Relaxed structures: Cu2InSn

Films of Cu2InSn with (001) faces were cut to different thicknesses. Each has the bulk's composition, and bare surfaces. Indices refer to the conventional cell of the ordered crystal (Pmmn). On the hexagonal axes of the simpler crystal in which In and Sn aren't told apart, (001) is of the type {10-10}. The in-plane lattice was held at the bulk's, and all atoms relaxed.

The (001) surface of Cu2InSn (Pmmn), 7.1 Å film, relaxed in r2SCAN:
8
Lattice="4.1156 0 0 0 5.0321 0 0 0 18.9525" pbc="T T F"
In 3.087 1.258 6.772
Cu 1.029 0.012 7.784
Cu 1.029 2.505 7.784
Sn 3.087 3.774 8.791
Sn 1.029 1.258 10.162
Cu 3.087 2.528 11.169
Cu 3.087 5.021 11.169
In 1.029 3.774 12.181

The (001) surface of Cu2InSn (Pmmn), 7.1 Å film, relaxed in PBEsol:
8
Lattice="4.0959 0 0 0 4.9963 0 0 0 18.9525" pbc="T T F"
In 3.072 1.249 6.781
Cu 1.024 0.002 7.768
Cu 1.024 2.496 7.768
Sn 3.072 3.747 8.822
Sn 1.024 1.249 10.131
Cu 3.072 2.5 11.184
Cu 3.072 4.994 11.184
In 1.024 3.747 12.172

The (001) surface of Cu2InSn (Pmmn), 14.2 Å film, relaxed in r2SCAN:
16
Lattice="4.1156 0 0 0 5.0321 0 0 0 26.0465" pbc="T T F"
In 3.087 1.258 6.747
Cu 1.029 2.521 7.766
Cu 1.029 5.028 7.766
Sn 3.087 3.774 8.827
Sn 1.029 1.258 10.124
Cu 3.087 2.542 11.209
Cu 3.087 5.006 11.209
In 1.029 3.774 12.472
In 3.087 1.258 13.575
Cu 1.029 0.026 14.837
Cu 1.029 2.49 14.837
Sn 3.087 3.774 15.923
Sn 1.029 1.258 17.219
Cu 3.087 0.005 18.281
Cu 3.087 2.511 18.281
In 1.029 3.774 19.299

The (001) surface of Cu2InSn (Pmmn), 14.2 Å film, relaxed in PBEsol:
16
Lattice="4.0959 0 0 0 4.9963 0 0 0 26.0465" pbc="T T F"
In 3.072 1.249 6.773
Cu 1.024 2.508 7.77
Cu 1.024 4.986 7.77
Sn 3.072 3.747 8.858
Sn 1.024 1.249 10.122
Cu 3.072 2.521 11.223
Cu 3.072 4.974 11.223
In 1.024 3.747 12.471
In 3.072 1.249 13.575
Cu 1.024 0.023 14.823
Cu 1.024 2.476 14.823
Sn 3.072 3.747 15.924
Sn 1.024 1.249 17.188
Cu 3.072 0.01 18.276
Cu 3.072 2.488 18.276
In 1.024 3.747 19.274

The (001) surface of Cu2InSn (Pmmn), 21.3 Å film, relaxed in r2SCAN:
24
Lattice="4.1156 0 0 0 5.0321 0 0 0 33.1404" pbc="T T F"
In 3.087 1.258 6.711
Cu 1.029 2.522 7.706
Cu 1.029 5.026 7.706
Sn 3.087 3.774 8.779
Sn 1.029 1.258 10.084
Cu 3.087 2.541 11.172
Cu 3.087 5.007 11.172
In 1.029 3.774 12.436
In 3.087 1.258 13.555
Cu 1.029 0.011 14.82
Cu 1.029 2.505 14.82
Sn 3.087 3.774 15.954
Sn 1.029 1.258 17.186
Cu 3.087 2.527 18.32
Cu 3.087 5.021 18.32
In 1.029 3.774 19.586
In 3.087 1.258 20.704
Cu 1.029 0.025 21.968
Cu 1.029 2.491 21.968
Sn 3.087 3.774 23.056
Sn 1.029 1.258 24.361
Cu 3.087 0.006 25.435
Cu 3.087 2.51 25.435
In 1.029 3.774 26.429

The (001) surface of Cu2InSn (Pmmn), 21.3 Å film, relaxed in PBEsol:
24
Lattice="4.0959 0 0 0 4.9963 0 0 0 33.1404" pbc="T T F"
In 3.072 1.249 6.75
Cu 1.024 2.51 7.729
Cu 1.024 4.985 7.729
Sn 3.072 3.747 8.829
Sn 1.024 1.249 10.098
Cu 3.072 2.519 11.203
Cu 3.072 4.976 11.203
In 1.024 3.747 12.453
In 3.072 1.249 13.57
Cu 1.024 0.01 14.825
Cu 1.024 2.488 14.825
Sn 3.072 3.747 15.959
Sn 1.024 1.249 17.181
Cu 3.072 2.508 18.316
Cu 3.072 4.986 18.316
In 1.024 3.747 19.57
In 3.072 1.249 20.687
Cu 1.024 0.021 21.938
Cu 1.024 2.477 21.938
Sn 3.072 3.747 23.043
Sn 1.024 1.249 24.312
Cu 3.072 0.012 25.411
Cu 3.072 2.487 25.411
In 1.024 3.747 26.39
